Relaxed structures: Y2ScAlO6

In Y2ScAlO6, a fraction x of the Y atoms was replaced by In. Every composition used one cell of 10 atoms with 2 of these sites, and the atoms and the lattice relaxed.

Y2ScAlO6 (R3), relaxed in PBEsol (VASP):
{"group": "R3", "cell": {"a": 5.411, "c": 13.51}, "sites": [["Al", "3a", 0, 0, 0.6494], ["O", "9b", 0.0286, 0.4156, 0.4062], ["O", "9b", 0.0702, 0.7353, 0.2452], ["Sc", "3a", 0, 0, 0.1463], ["Y", "3a", 0, 0, 0.3748], ["Y", "3a", 0, 0, 0.8754]]}

Y2ScAlO6 (R3), relaxed in PBE (SIESTA):
{"group": "R3", "cell": {"a": 5.473, "c": 13.645}, "sites": [["Al", "3a", 0, 0, 0.6493], ["O", "9b", 0.0273, 0.4157, 0.4059], ["O", "9b", 0.0704, 0.7358, 0.2447], ["Sc", "3a", 0, 0, 0.1462], ["Y", "3a", 0, 0, 0.3761], ["Y", "3a", 0, 0, 0.8766]]}

YInScAlO6 (R3), relaxed in PBEsol (VASP):
{"group": "R3", "cell": {"a": 5.344, "c": 13.811}, "sites": [["Al", "3a", 0, 0, 0.3498], ["In", "3a", 0, 0, 0.6375], ["O", "9b", 0.0639, 0.3656, 0.925], ["O", "9b", 0.0659, 0.7321, 0.419], ["Sc", "3a", 0, 0, 0.8544], ["Y", "3a", 0, 0, 0.1262]]}

YInScAlO6 (R3), relaxed in PBE (SIESTA):
{"group": "R3", "cell": {"a": 5.413, "c": 13.949}, "sites": [["Al", "3a", 0, 0, 0.3501], ["In", "3a", 0, 0, 0.6357], ["O", "9b", 0.0661, 0.7325, 0.4197], ["O", "9b", 0.0668, 0.3642, 0.9253], ["Sc", "3a", 0, 0, 0.8544], ["Y", "3a", 0, 0, 0.1247]]}

In2ScAlO6 (R3), relaxed in PBEsol (VASP):
{"group": "R3", "cell": {"a": 5.275, "c": 13.986}, "sites": [["Al", "3a", 0, 0, 0.6512], ["In", "3a", 0, 0, 0.3607], ["In", "3a", 0, 0, 0.8661], ["O", "9b", 0, 0.6195, 0.916], ["O", "9b", 0.0277, 0.2993, 0.7428], ["Sc", "3a", 0, 0, 0.1455]]}
